Monoclinic Er9Ho3Mn2Bi4 from first principles

The starting structure is Materials Project mp-1224196.

Method
VASP relaxed the atoms and the lattice in PBE, with PBE PAW potentials (Mn_pv, Ho_3, Er_3, Bi), a 520 eV cutoff, Gaussian smearing of 0.1 eV and 3×6×2 k-points along the computed cell's own vectors. The spins are collinear and spin–orbit coupling is left out, so no moment has an orbital part. An atom's moment is the part within a sphere round it, so the atoms' moments needn't add up to the cell's. In a test, such moments on V to Ni lay typically 0.2 to 0.4 μB from measured ordered moments. In a test, a search of spin orders like the one below ended with antiparallel spins for three in four known antiferromagnets, and with parallel ones for seven in eight ferromagnets.

Computing times, on virtual CPUs of a shared server
Method | k-points | Work | Runs | Total CPU time
PBE (VASP) | 3×6×2 | 1 cell of 18 atoms, relaxed | 3 | 3.8 h
A total includes any relaxation, mostly from another method's geometry, and further runs for band edges, spin states, other properties or references, whose cells and meshes can differ.

The 4f electrons of Ho are frozen in the core, as in Ho³⁺, so no computed moment includes theirs. By Hund's rules the free ion has 10 μB, from spin and orbit together, and a crystal's field can lower that. The 4f electrons of Er are frozen in the core, as in Er³⁺, so no computed moment includes theirs. By Hund's rules the free ion has 9 μB, from spin and orbit together, and a crystal's field can lower that. The PBE formation energy is against the pure elements, each relaxed by the same method, and has no fitted corrections. In a test on known compounds, such values lay typically 0.05 eV per atom from measured enthalpies, and over 0.18 in one case of ten. It doesn't show whether the crystal is stable against other compounds.

Structure
The crystal is monoclinic, Pm (No. 6), with a = 8.249 Å, b = 4.249 Å, c = 14.291 Å, β = 90.0°. These and the sites are of the conventional cell, and the computed one has 18 atoms.

Element | Site | Position | Spin moment in PBE, without the 4f electrons of Ho and Er (μB)
Mn | 1b | 0.9991, 1/2, 0.9999 | −2.37
Mn | 1b | 0.4994, 1/2, 0.5006 | −2.38
Ho | 1a | 0.7330, 0, 0.5001 | 0.37
Ho | 1a | 0.2330, 0, 1.0000 | 0.37
Ho | 1a | 0.3832, 0, 0.3835 | 0.37
Er | 1a | 0.8836, 0, 0.8836 | 0.38
Er | 1a | 0.8837, 0, 0.1162 | 0.38
Er | 1a | 0.3834, 0, 0.6166 | 0.37
Er | 1b | 0.1101, 1/2, 0.5002 | 0.26
Er | 1b | 0.6111, 1/2, 0.9998 | 0.26
Er | 1b | 0.1946, 1/2, 0.1946 | 0.26
Er | 1b | 0.6947, 1/2, 0.6949 | 0.26
Er | 1b | 0.6950, 1/2, 0.3050 | 0.26
Er | 1b | 0.1947, 1/2, 0.8053 | 0.26
Bi | 1a | 0.9997, 0, 0.3330 | 0.01
Bi | 1a | 0.5004, 0, 0.8332 | 0.01
Bi | 1a | 0.5007, 0, 0.1665 | 0.01
Bi | 1a | 0.0003, 0, 0.6670 | 0.01

Results
Net spin moment of the 18-atom cell, without the 4f electrons of Ho and Er: PBE gives 0.09 μB
Formation energy: PBE gives −0.399 eV/atom
Volume: PBE gives 27.83 Å³ per atom

In PBE the state given has antiparallel spins that cancel, and no gap or one of under 0.1 eV. Its spins started with sizes of 4 μB on Mn. The crystal was first relaxed from a start with parallel spins, and one other pattern of signs was then tried at that geometry. The first state is the one given. The other had antiparallel spins that cancel, and lay 13 meV per atom of Mn above it. An order that wasn't tried may lie lower. The relaxation kept the symmetry of the atoms and their starting spins. Any distortions of under 0.02 Å were then averaged out.